Relaxed structures: GeS

Biaxial strain was applied to a sheet of GeS in its plane. Positive strain is tensile. Only the atoms relaxed in the strained cells.

A sheet of GeS, -3% biaxial strain in its plane, relaxed in PBE (GPAW):
4
Lattice="4.3229 0 0 0 3.5453 0 0 0 15.4502" pbc="T T F"
Ge 0.504 0.886 6.437
S 2.171 2.659 6.633
S 0.01 0.886 8.817
Ge 2.665 2.659 9.013

A sheet of GeS, -1.5% biaxial strain in its plane, relaxed in PBE (GPAW):
4
Lattice="4.3898 0 0 0 3.6002 0 0 0 15.4502" pbc="T T F"
Ge 0.53 0.9 6.44
S 2.187 2.7 6.644
S 4.382 0.9 8.807
Ge 2.725 2.7 9.01

A sheet of GeS, +1.5% biaxial strain in its plane, relaxed in PBE (GPAW):
4
Lattice="4.5235 0 0 0 3.7098 0 0 0 15.4502" pbc="T T F"
Ge 0.582 0.927 6.448
S 2.217 2.782 6.665
S 4.479 0.927 8.785
Ge 2.844 2.782 9.003

A sheet of GeS, +3% biaxial strain in its plane, relaxed in PBE (GPAW):
4
Lattice="4.5903 0 0 0 3.7646 0 0 0 15.4502" pbc="T T F"
Ge 0.609 0.941 6.452
S 2.232 2.823 6.676
S 4.527 0.941 8.774
Ge 2.904 2.823 8.998
